Relaxed structures: AlSe

The crystal structure of AlSe was changed from R3m to NiAs type or C2/m. The composition was held, and the atoms and the lattice relaxed within each structure's symmetry.

AlSe (R3m), relaxed in rev-vdW-DF2 (Quantum ESPRESSO):
{"group": "R3m", "cell": {"a": 3.765, "c": 24.621}, "sites": [["Al", "3a", 0, 0, 0.0054], ["Al", "3a", 0, 0, 0.9008], ["Se", "3a", 0, 0, 0.52], ["Se", "3a", 0, 0, 0.7195]]}

AlSe (R3m), relaxed in PBEsol+D3(BJ) (GPAW):
{"group": "R3m", "cell": {"a": 3.688, "c": 23.817}, "sites": [["Al", "3a", 0, 0, 0.0068], ["Al", "3a", 0, 0, 0.8994], ["Se", "3a", 0, 0, 0.5163], ["Se", "3a", 0, 0, 0.7231]]}

AlSe (R3m), relaxed in LDA (SIESTA):
{"group": "R3m", "cell": {"a": 3.717, "c": 24.263}, "sites": [["Al", "3a", 0, 0, 0.0997], ["Al", "3a", 0, 0, 0.9942], ["Se", "3a", 0, 0, 0.2791], ["Se", "3a", 0, 0, 0.4815]]}

AlSe (P63/mmc), unstable to distortion according to a learned potential, relaxed in r2SCAN+D3(BJ) (VASP):
{"group": "P6_3/mmc", "cell": {"a": 3.685, "c": 6.722}, "sites": [["Al", "2a", 0, 0, 0], ["Se", "2c", "1/3", "2/3", 0.25]]}

AlSe (P63/mmc), unstable to distortion according to a learned potential, relaxed in rev-vdW-DF2 (Quantum ESPRESSO):
{"group": "P6_3/mmc", "cell": {"a": 3.735, "c": 6.779}, "sites": [["Al", "2a", 0, 0, 0], ["Se", "2c", "1/3", "2/3", 0.25]]}

AlSe (P63/mmc), unstable to distortion according to a learned potential, relaxed in PBEsol+D3(BJ) (GPAW):
{"group": "P6_3/mmc", "cell": {"a": 3.616, "c": 6.699}, "sites": [["Al", "2a", 0, 0, 0], ["Se", "2c", "1/3", "2/3", 0.25]]}

AlSe (P63/mmc), unstable to distortion according to a learned potential, relaxed in LDA (SIESTA):
{"group": "P6_3/mmc", "cell": {"a": 3.697, "c": 6.734}, "sites": [["Al", "2a", 0, 0, 0], ["Se", "2c", "1/3", "2/3", 0.25]]}

AlSe (C2/m), relaxed in rev-vdW-DF2 (Quantum ESPRESSO):
{"group": "C2/m", "cell": {"a": 10.291, "b": 3.779, "c": 5.587, "beta": 106.44}, "sites": [["Al", "4i", 0.1145, 0, 0.4487], ["Se", "4i", 0.1688, 0.5, 0.207]]}
